Computed properties of Mg2CrTaN4 (P2/m)

The starting structure is a calculated one from the Alexandria database (agm004841930).

We optimised the atoms and lattice with plane-wave HSE06 in VASP, keeping the symmetry. For comparison we relaxed it with r2SCAN (VASP) and the machine-learned potential SevenNet-0.

Computing times, on virtual CPUs of a shared Intel Xeon server
Method | k-points | One run
HSE06 (VASP) | 2×2×2 | not given
r2SCAN (VASP) | 6×6×6 | not given
TASK (VASP) | 6×6×6 | not given
revM11 (VASP) | 3×3×3 | not given
SevenNet-0 | n/a | under 1 s on 1 CPU
PBEsol+DMFT (w2dynamics) | 12×8×8 | 12 min on 8 CPUs
One run is the wall time to compute the 16-atom cell from scratch, at fixed geometry with those k-points, plus any analysis of its bands, orbitals and charges, which differs between methods. Semilocal runs correct the energies, forces and stresses of HSE06 (VASP) for a coarse k-mesh, and a single run's time leaves them out. DMFT's k-points and times are for primitive cells, which can have fewer atoms, and one run covers its bands and all the iterations of its loop.

The HSE06 k-mesh is coarse, which can put its gap about 0.1 eV off. Bulk Mg2CrTaN4 was computed with one antiparallel order, which can lower its symmetry. At its relaxed geometry under PBEsol, the parallel order ends about 75 meV per magnetic atom higher, and no other order was tried.

The crystal is monoclinic, P2/m (No. 10), with a = 5.198 Å, b = 3.047 Å, c = 5.309 Å, β = 108.8°. Its sites are N 2m (0.247, 0, 0.733), 2n (0.259, 1/2, 0.268); Mg 1a (0, 0, 0), 1e (1/2, 1/2, 0); Cr 1f (0, 1/2, 1/2); Ta 1g (1/2, 0, 1/2).

At 0 K, SevenNet-0 finds no imaginary vibration at the zone centre.

Property | HSE06 | r2SCAN | SevenNet-0
Band gap (eV) | 1.65 | 0.65 | n/a
Formation energy (eV/atom) | −1.125 | −1.238 | −0.922
Volume per atom (Å³) | 9.95 | 9.99 | 10.40
Bulk modulus (GPa) | n/a | n/a | 192
Harmonic-mean electron mass (m_e) | n/a | 0.423 | n/a
Harmonic-mean hole mass (m_e) | n/a | 1.08 | n/a

In HSE06 the valence edge is mainly N p; the conduction edge is mainly Ta d. revM11 typically makes a semiconductor's gap 4.3 eV too wide. The hybrid revM11 in the program VASP disagrees on the band gap, giving 6.50 eV. PBEsol in the program VASP disagrees on the band gap, giving 0.00 eV. Dynamical mean-field theory (PBEsol+DMFT in w2dynamics; U = 5.7 eV and J = 0.7 eV on Cr d; a static U of 6 eV on N p) describes the paramagnet at 600 K. Such results depend on U and J, and a gap is typically 0.6 eV off. The paramagnet is an insulator, whose states are 63% Cr d just below the gap and 38% just above. It has a gap of about 0.9 eV and unscreened d moments of up to 2.8 μB.